Relaxed structures: Rb2KTlBr4

One point defect at a time was put into Rb2KTlBr4: Tl-on-K antisite; Rb vacancy (site 1 of 2); K-on-Rb antisite (site 2 of 2). The perfect cell has 32 atoms. Its lattice was held, and the atoms relaxed.

A neutral Tl-on-K antisite in Rb2KTlBr4 (P2/m), 32-atom cell, relaxed in r2SCAN:
{"group": "C2/m", "cell": {"a": 19.205, "b": 9.595, "c": 13.569, "beta": 90.17}, "sites": [["Br", "4i", 0.0022, 0, 0.7523], ["Br", "4i", 0.0026, 0.5, 0.7542], ["Br", "4i", 0.2476, 0, 0.7453], ["Br", "4i", 0.2478, 0.5, 0.7457], ["Br", "8j", 0.1216, 0.2532, 0.9977], ["Br", "8j", 0.1293, 0.2502, 0.5027], ["K", "2b", 0, 0.5, 0], ["K", "4i", 0.2499, 0, 0.4999], ["Rb", "2c", 0, 0, 0.5], ["Rb", "2d", 0, 0.5, 0.5], ["Rb", "4i", 0.2482, 0, 0.9997], ["Rb", "8j", 0.1248, 0.2501, 0.2499], ["Tl", "2a", 0, 0, 0], ["Tl", "8j", 0.1252, 0.2505, 0.7497]]}

A neutral Tl-on-K antisite in Rb2KTlBr4 (P2/m), 32-atom cell, relaxed in PBEsol:
{"group": "C2/m", "cell": {"a": 18.948, "b": 9.476, "c": 13.391, "beta": 90.11}, "sites": [["Br", "4i", 0.003, 0, 0.753], ["Br", "4i", 0.0033, 0.5, 0.7539], ["Br", "4i", 0.247, 0.5, 0.7461], ["Br", "4i", 0.2471, 0, 0.7457], ["Br", "8j", 0.1213, 0.2517, 0.9968], ["Br", "8j", 0.129, 0.25, 0.5034], ["K", "2b", 0, 0.5, 0], ["K", "4i", 0.25, 0, 0.4999], ["Rb", "2c", 0, 0, 0.5], ["Rb", "2d", 0, 0.5, 0.5], ["Rb", "4i", 0.2486, 0, 0.9997], ["Rb", "8j", 0.1247, 0.2499, 0.2496], ["Tl", "2a", 0, 0, 0], ["Tl", "8j", 0.1252, 0.2503, 0.7497]]}

A neutral Rb vacancy (site 1 of 2) in Rb2KTlBr4 (P2/m), 32-atom cell, spin-polarized, relaxed in r2SCAN:
{"group": "C2/m", "cell": {"a": 19.205, "b": 9.595, "c": 13.569, "beta": 90.17}, "sites": [["Br", "4i", 0.0064, 0.5, 0.2514], ["Br", "4i", 0.0078, 0, 0.2586], ["Br", "4i", 0.2477, 0.5, 0.242], ["Br", "4i", 0.2488, 0, 0.2398], ["Br", "8j", 0.1236, 0.2519, 0.4966], ["Br", "8j", 0.1421, 0.2704, 0.005], ["K", "8j", 0.1254, 0.2471, 0.2492], ["Rb", "2b", 0, 0.5, 0], ["Rb", "4i", 0.2494, 0, 0.499], ["Rb", "8j", 0.1204, 0.2455, 0.7526], ["Tl", "2c", 0, 0, 0.5], ["Tl", "2d", 0, 0.5, 0.5], ["Tl", "4i", 0.2444, 0, 0.9996]]}

A neutral Rb vacancy (site 1 of 2) in Rb2KTlBr4 (P2/m), 32-atom cell, spin-polarized, relaxed in PBEsol:
{"group": "C2/m", "cell": {"a": 18.948, "b": 9.476, "c": 13.391, "beta": 90.11}, "sites": [["Br", "4i", 0.006, 0.5, 0.2522], ["Br", "4i", 0.0074, 0, 0.2606], ["Br", "4i", 0.248, 0.5, 0.2411], ["Br", "4i", 0.2488, 0, 0.2391], ["Br", "8j", 0.1229, 0.2516, 0.4969], ["Br", "8j", 0.1423, 0.2709, 0.005], ["K", "8j", 0.1252, 0.2472, 0.2492], ["Rb", "2b", 0, 0.5, 0], ["Rb", "4i", 0.2494, 0, 0.4992], ["Rb", "8j", 0.1205, 0.2457, 0.7528], ["Tl", "2c", 0, 0, 0.5], ["Tl", "2d", 0, 0.5, 0.5], ["Tl", "4i", 0.2438, 0, 0.9997]]}

A neutral K-on-Rb antisite (site 2 of 2) in Rb2KTlBr4 (P2/m), 32-atom cell, relaxed in r2SCAN:
{"group": "C2/m", "cell": {"a": 19.205, "b": 9.595, "c": 13.569, "beta": 90.17}, "sites": [["Br", "4i", 0.0026, 0.5, 0.7544], ["Br", "4i", 0.0028, 0, 0.7487], ["Br", "4i", 0.2474, 0.5, 0.7451], ["Br", "4i", 0.2486, 0, 0.745], ["Br", "8j", 0.1205, 0.249, 0.9979], ["Br", "8j", 0.1268, 0.2443, 0.503], ["K", "2a", 0, 0, 0], ["K", "2b", 0, 0.5, 0], ["K", "2c", 0, 0, 0.5], ["K", "4i", 0.2488, 0.5, 0.5002], ["Rb", "2d", 0, 0.5, 0.5], ["Rb", "4i", 0.2495, 0.5, 0], ["Rb", "8j", 0.1245, 0.2491, 0.2507], ["Tl", "8j", 0.1249, 0.2489, 0.7493]]}

A neutral K-on-Rb antisite (site 2 of 2) in Rb2KTlBr4 (P2/m), 32-atom cell, relaxed in PBEsol:
{"group": "C2/m", "cell": {"a": 18.948, "b": 9.476, "c": 13.391, "beta": 90.11}, "sites": [["Br", "4i", 0.0033, 0.5, 0.754], ["Br", "4i", 0.0034, 0, 0.7488], ["Br", "4i", 0.2467, 0.5, 0.7455], ["Br", "4i", 0.2477, 0, 0.7454], ["Br", "8j", 0.1208, 0.249, 0.997], ["Br", "8j", 0.1267, 0.2446, 0.5037], ["K", "2a", 0, 0, 0], ["K", "2b", 0, 0.5, 0], ["K", "2c", 0, 0, 0.5], ["K", "4i", 0.2489, 0.5, 0.5002], ["Rb", "2d", 0, 0.5, 0.5], ["Rb", "4i", 0.2495, 0.5, 0], ["Rb", "8j", 0.1246, 0.2491, 0.2506], ["Tl", "8j", 0.1248, 0.249, 0.7493]]}
